Relaxed structures: HfZrGe2O8

Biaxial strain was applied to HfZrGe2O8 in the (100) plane. Positive strain is tensile. The atoms and the rest of the lattice relaxed, so that the only stress is the imposed one.

HfZrGe2O8 (I-4), +0.75% biaxial strain in the (100) plane, relaxed in PBEsol:
{"group": "C2", "cell": {"a": 6.867, "b": 10.588, "c": 4.831, "beta": 134.52}, "sites": [["Ge", "2a", 0, 0.0012, 0], ["Ge", "2b", 0, 0.2488, 0.5], ["Hf", "2a", 0, 0.4994, 0], ["O", "4c", 0.1726, 0.3327, 0.404], ["O", "4c", 0.1746, 0.9181, 0.9063], ["O", "4c", 0.2321, 0.6672, 0.0575], ["O", "4c", 0.2323, 0.582, 0.5559], ["Zr", "2b", 0, 0.7505, 0.5]]}

HfZrGe2O8 (I-4), +1.5% biaxial strain in the (100) plane, relaxed in PBEsol:
{"group": "C2", "cell": {"a": 6.863, "b": 10.667, "c": 4.803, "beta": 134.05}, "sites": [["Ge", "2a", 0, 0.0022, 0], ["Ge", "2b", 0, 0.2478, 0.5], ["Hf", "2a", 0, 0.4989, 0], ["O", "4c", 0.172, 0.3321, 0.4029], ["O", "4c", 0.174, 0.9187, 0.9053], ["O", "4c", 0.2322, 0.6677, 0.0565], ["O", "4c", 0.2324, 0.5815, 0.5549], ["Zr", "2b", 0, 0.751, 0.5]]}

HfZrGe2O8 (I-4), +2.25% biaxial strain in the (100) plane, relaxed in PBEsol:
{"group": "C2", "cell": {"a": 6.862, "b": 10.746, "c": 4.776, "beta": 133.6}, "sites": [["Ge", "2a", 0, 0.0031, 0], ["Ge", "2b", 0, 0.2469, 0.5], ["Hf", "2a", 0, 0.4983, 0], ["O", "4c", 0.1715, 0.3315, 0.402], ["O", "4c", 0.1736, 0.9193, 0.9045], ["O", "4c", 0.2325, 0.6683, 0.0555], ["O", "4c", 0.2326, 0.581, 0.5538], ["Zr", "2b", 0, 0.7516, 0.5]]}

HfZrGe2O8 (I-4), +2.25% biaxial strain in the (100) plane, other dimensions held, relaxed in PBEsol:
{"group": "C2", "cell": {"a": 6.951, "b": 10.746, "c": 4.86, "beta": 134.36}, "sites": [["Ge", "2a", 0, 0.0011, 0], ["Ge", "2b", 0, 0.2489, 0.5], ["Hf", "2a", 0, 0.4991, 0], ["O", "4c", 0.1722, 0.3311, 0.4026], ["O", "4c", 0.1743, 0.9197, 0.9051], ["O", "4c", 0.2315, 0.669, 0.0569], ["O", "4c", 0.2317, 0.5803, 0.5553], ["Zr", "2b", 0, 0.7508, 0.5]]}
